Relaxed structures: MgZnSi2O6

In MgZnSi2O6, one Zn atom in 4 was replaced by Al, Cd or In. All runs used one cell of 40 atoms, in which the atoms and the lattice relaxed.

MgZnSi2O6 (C2/c), relaxed in r2SCAN:
{"group": "C2/c", "cell": {"a": 9.682, "b": 9.084, "c": 5.281, "beta": 110.6}, "sites": [["Mg", "4e", 0, 0.1006, 0.75], ["O", "8f", 0.12, 0.2575, 0.6273], ["O", "8f", 0.1232, 0.0832, 0.1501], ["O", "8f", 0.1424, 0.4732, 0.9721], ["Si", "8f", 0.197, 0.4145, 0.7306], ["Zn", "4e", 0, 0.2386, 0.25]]}

Al substituting for Zn in MgZnSi2O6 (C2/c), 1 in 4, relaxed in r2SCAN:
{"group": "C2", "cell": {"a": 11.531, "b": 9.136, "c": 9.682, "beta": 120.78}, "sites": [["Al", "2b", 0, 0.409, 0.5], ["Mg", "2a", 0, 0.2263, 0], ["Mg", "2b", 0, 0.7397, 0.5], ["Mg", "4c", 0.2462, 0.029, 0.2415], ["O", "4c", 0.0439, 0.5357, 0.6631], ["O", "4c", 0.0494, 0.0417, 0.1701], ["O", "4c", 0.0579, 0.3835, 0.18], ["O", "4c", 0.0592, 0.8774, 0.6851], ["O", "4c", 0.1068, 0.6068, 0.9592], ["O", "4c", 0.1088, 0.0923, 0.4648], ["O", "4c", 0.1427, 0.1441, 0.7853], ["O", "4c", 0.1431, 0.6519, 0.2868], ["O", "4c", 0.1701, 0.3596, 0.5626], ["O", "4c", 0.1952, 0.8691, 0.0734], ["O", "4c", 0.1997, 0.2067, 0.0787], ["O", "4c", 0.2023, 0.7098, 0.5782], ["Si", "4c", 0.0114, 0.0356, 0.7112], ["Si", "4c", 0.0132, 0.5413, 0.2094], ["Si", "4c", 0.234, 0.2075, 0.5384], ["Si", "4c", 0.2411, 0.7119, 0.0424], ["Zn", "2a", 0, 0.881, 0], ["Zn", "4c", 0.249, 0.3682, 0.2472]]}

Al substituting for Zn in MgZnSi2O6 (C2/c), 1 in 4, relaxed in PBEsol:
{"group": "C2", "cell": {"a": 11.547, "b": 9.161, "c": 9.685, "beta": 120.66}, "sites": [["Al", "2b", 0, 0.4068, 0.5], ["Mg", "2a", 0, 0.2263, 0], ["Mg", "2b", 0, 0.7393, 0.5], ["Mg", "4c", 0.2464, 0.0283, 0.2425], ["O", "4c", 0.0441, 0.5352, 0.663], ["O", "4c", 0.0492, 0.0433, 0.1699], ["O", "4c", 0.0601, 0.383, 0.181], ["O", "4c", 0.0605, 0.8783, 0.6853], ["O", "4c", 0.1074, 0.6034, 0.9611], ["O", "4c", 0.1089, 0.0922, 0.4665], ["O", "4c", 0.1422, 0.6538, 0.2852], ["O", "4c", 0.1425, 0.147, 0.7833], ["O", "4c", 0.1716, 0.361, 0.5631], ["O", "4c", 0.1923, 0.8686, 0.0721], ["O", "4c", 0.2, 0.2061, 0.0787], ["O", "4c", 0.2017, 0.7085, 0.5785], ["Si", "4c", 0.0119, 0.037, 0.7106], ["Si", "4c", 0.0137, 0.5408, 0.2094], ["Si", "4c", 0.2345, 0.2078, 0.5389], ["Si", "4c", 0.2401, 0.7113, 0.0424], ["Zn", "2a", 0, 0.8837, 0], ["Zn", "4c", 0.2493, 0.3664, 0.2473]]}

Cd substituting for Zn in MgZnSi2O6 (C2/c), 1 in 4, relaxed in r2SCAN:
{"group": "C2", "cell": {"a": 11.668, "b": 9.05, "c": 9.718, "beta": 121.63}, "sites": [["Cd", "2b", 0, 0.3429, 0.5], ["Mg", "2a", 0, 0.2249, 0], ["Mg", "2b", 0, 0.718, 0.5], ["Mg", "4c", 0.2494, 0.0249, 0.2502], ["O", "4c", 0.0486, 0.0445, 0.1715], ["O", "4c", 0.0526, 0.5366, 0.6764], ["O", "4c", 0.0587, 0.8873, 0.6776], ["O", "4c", 0.0624, 0.3793, 0.1815], ["O", "4c", 0.1093, 0.1163, 0.4653], ["O", "4c", 0.1137, 0.5936, 0.9714], ["O", "4c", 0.1358, 0.6472, 0.2822], ["O", "4c", 0.1374, 0.1564, 0.7797], ["O", "4c", 0.186, 0.8667, 0.067], ["O", "4c", 0.1969, 0.7059, 0.5803], ["O", "4c", 0.2012, 0.2096, 0.0764], ["O", "4c", 0.2117, 0.3769, 0.5734], ["Si", "4c", 0.0071, 0.5346, 0.2059], ["Si", "4c", 0.008, 0.0433, 0.7073], ["Si", "4c", 0.2394, 0.7104, 0.0424], ["Si", "4c", 0.2499, 0.215, 0.5438], ["Zn", "2a", 0, 0.8858, 0], ["Zn", "4c", 0.2487, 0.8657, 0.7512]]}

Cd substituting for Zn in MgZnSi2O6 (C2/c), 1 in 4, relaxed in PBEsol:
{"group": "C2", "cell": {"a": 11.665, "b": 9.085, "c": 9.727, "beta": 121.41}, "sites": [["Cd", "2b", 0, 0.3452, 0.5], ["Mg", "2a", 0, 0.2252, 0], ["Mg", "2b", 0, 0.7182, 0.5], ["Mg", "4c", 0.2494, 0.0245, 0.25], ["O", "4c", 0.0487, 0.0451, 0.1715], ["O", "4c", 0.0525, 0.5374, 0.6761], ["O", "4c", 0.0601, 0.8874, 0.6778], ["O", "4c", 0.0637, 0.3793, 0.1819], ["O", "4c", 0.1084, 0.1156, 0.466], ["O", "4c", 0.113, 0.5924, 0.972], ["O", "4c", 0.1365, 0.6485, 0.2815], ["O", "4c", 0.1381, 0.1576, 0.7792], ["O", "4c", 0.1848, 0.8668, 0.0663], ["O", "4c", 0.197, 0.7049, 0.5804], ["O", "4c", 0.2012, 0.2084, 0.0767], ["O", "4c", 0.2102, 0.377, 0.5727], ["Si", "4c", 0.0081, 0.535, 0.2061], ["Si", "4c", 0.0091, 0.0438, 0.7074], ["Si", "4c", 0.2384, 0.7099, 0.0421], ["Si", "4c", 0.2489, 0.2147, 0.5437], ["Zn", "2a", 0, 0.8875, 0], ["Zn", "4c", 0.2486, 0.8637, 0.7512]]}

Cd substituting for Zn in MgZnSi2O6 (C2/c), 1 in 4, relaxed in HSE06:
{"group": "C2", "cell": {"a": 11.644, "b": 9.108, "c": 9.779, "beta": 121.36}, "sites": [["Cd", "2b", 0, 0.3466, 0.5], ["Mg", "2a", 0, 0.2273, 0], ["Mg", "2b", 0, 0.7206, 0.5], ["Mg", "4c", 0.2494, 0.0228, 0.2506], ["O", "4c", 0.0488, 0.0443, 0.1718], ["O", "4c", 0.0529, 0.5363, 0.6766], ["O", "4c", 0.0581, 0.8887, 0.6767], ["O", "4c", 0.0614, 0.3807, 0.1802], ["O", "4c", 0.1061, 0.1193, 0.4605], ["O", "4c", 0.1102, 0.5981, 0.9662], ["O", "4c", 0.1395, 0.6428, 0.2877], ["O", "4c", 0.1408, 0.1525, 0.7846], ["O", "4c", 0.1869, 0.8658, 0.0683], ["O", "4c", 0.1969, 0.7059, 0.5802], ["O", "4c", 0.201, 0.2104, 0.0763], ["O", "4c", 0.2119, 0.3743, 0.5747], ["Si", "4c", 0.0082, 0.535, 0.2076], ["Si", "4c", 0.0095, 0.0436, 0.7091], ["Si", "4c", 0.2382, 0.7105, 0.0407], ["Si", "4c", 0.2483, 0.2139, 0.5419], ["Zn", "2a", 0, 0.8889, 0], ["Zn", "4c", 0.2487, 0.8632, 0.7511]]}

In substituting for Zn in MgZnSi2O6 (C2/c), 1 in 4, spin-polarized, relaxed in r2SCAN:
{"group": "C2", "cell": {"a": 11.695, "b": 9.104, "c": 9.721, "beta": 121.56}, "sites": [["In", "2b", 0, 0.357, 0.5], ["Mg", "2a", 0, 0.2255, 0], ["Mg", "2b", 0, 0.727, 0.5], ["Mg", "4c", 0.2465, 0.0263, 0.2481], ["O", "4c", 0.0473, 0.0448, 0.1691], ["O", "4c", 0.053, 0.5379, 0.6764], ["O", "4c", 0.0582, 0.887, 0.6781], ["O", "4c", 0.0626, 0.3808, 0.1815], ["O", "4c", 0.1138, 0.594, 0.9706], ["O", "4c", 0.1155, 0.1078, 0.4658], ["O", "4c", 0.1346, 0.6481, 0.2822], ["O", "4c", 0.1382, 0.1511, 0.7815], ["O", "4c", 0.1868, 0.8646, 0.0692], ["O", "4c", 0.1959, 0.7059, 0.5809], ["O", "4c", 0.2013, 0.2105, 0.0765], ["O", "4c", 0.2155, 0.3766, 0.5738], ["Si", "4c", 0.0067, 0.0422, 0.7067], ["Si", "4c", 0.0074, 0.5354, 0.2051], ["Si", "4c", 0.24, 0.7095, 0.0431], ["Si", "4c", 0.2497, 0.7135, 0.4569], ["Zn", "2a", 0, 0.8855, 0], ["Zn", "4c", 0.2481, 0.8665, 0.7511]]}

In substituting for Zn in MgZnSi2O6 (C2/c), 1 in 4, spin-polarized, relaxed in HSE06:
{"group": "C2", "cell": {"a": 11.683, "b": 9.153, "c": 9.776, "beta": 121.43}, "sites": [["In", "2b", 0, 0.3583, 0.5], ["Mg", "2a", 0, 0.2272, 0], ["Mg", "2b", 0, 0.7305, 0.5], ["Mg", "4c", 0.2466, 0.0241, 0.2488], ["O", "4c", 0.0476, 0.0446, 0.1692], ["O", "4c", 0.0535, 0.5363, 0.6767], ["O", "4c", 0.0579, 0.8889, 0.6775], ["O", "4c", 0.0619, 0.3821, 0.1802], ["O", "4c", 0.1119, 0.5969, 0.9668], ["O", "4c", 0.1138, 0.11, 0.462], ["O", "4c", 0.1365, 0.6451, 0.2864], ["O", "4c", 0.14, 0.1493, 0.785], ["O", "4c", 0.1872, 0.8635, 0.07], ["O", "4c", 0.1955, 0.7062, 0.5809], ["O", "4c", 0.201, 0.2112, 0.0763], ["O", "4c", 0.2159, 0.3746, 0.5745], ["Si", "4c", 0.0075, 0.0429, 0.7081], ["Si", "4c", 0.0078, 0.5354, 0.2064], ["Si", "4c", 0.2394, 0.7096, 0.0419], ["Si", "4c", 0.2497, 0.2129, 0.5417], ["Zn", "2a", 0, 0.8877, 0], ["Zn", "4c", 0.2484, 0.8644, 0.7515]]}
